Computed properties of Nb3Sn2 (P4/mbm)

Nb3Sn2 was built from Nb3Ge2 (P4/mbm) by replacing Ge by Sn.

Method
r2SCAN: meta-GGA DFT (VASP), gave the structure
PBEsol: plane-wave DFT (VASP), relaxed for itself
PET-OMat-S: machine-learned potential, relaxed for itself

Computing times, on virtual CPUs of a shared AMD EPYC server
Method | k-points | One run
r2SCAN (VASP) | 5×5×10 | 3.3 min on 4 CPUs
PBEsol (VASP) | 5×5×10 | 2.8 min on 2 CPUs
r2SCAN-L (VASP) | 5×5×10 | 3.9 min on 4 CPUs
PET-OMat-S | n/a | under 1 s on 1 CPU
One run is the wall time to compute the 10-atom cell from scratch, at fixed geometry with those k-points, plus any analysis of its bands, orbitals and charges, which differs between methods.

A machine-learned potential finds that this structure, once disturbed, distorts and gains at least 22 meV per atom. The density of states is a broadened average over interpolated bands, and can be 20% or more from the value at the Fermi level itself.

Properties
Property | r2SCAN | PBEsol | PET-OMat-S
Formation energy (eV/atom) | 0.021 | −0.001 | 0.056
Volume per atom (Å³) | 19.83 | 19.36 | 20.19
Density of states at E_F (states/eV per atom) | 0.68 | 0.76 | n/a

It has no band gap in r2SCAN, and the states at the Fermi level are mainly Nb d.

Stability
At 0 K, PET-OMat-S finds it unstable, with imaginary vibration in a supercell of 20 atoms (down to 69i cm⁻¹). In r2SCAN it is unstable against its elements.

Structure
The crystal is tetragonal (P4/mbm). Its primitive cell in POSCAR format:
Nb3Sn2
1.0
7.3154 0 0
0 7.3154 0
0 0 3.7045
Sn Nb
4 6
Direct
0.3609 0.8609 0
0.6391 0.1391 0
0.1391 0.3609 0
0.8609 0.6391 0
0 0 0
0.5 0.5 0
0.1628 0.6628 0.5
0.8372 0.3372 0.5
0.3372 0.1628 0.5
0.6628 0.8372 0.5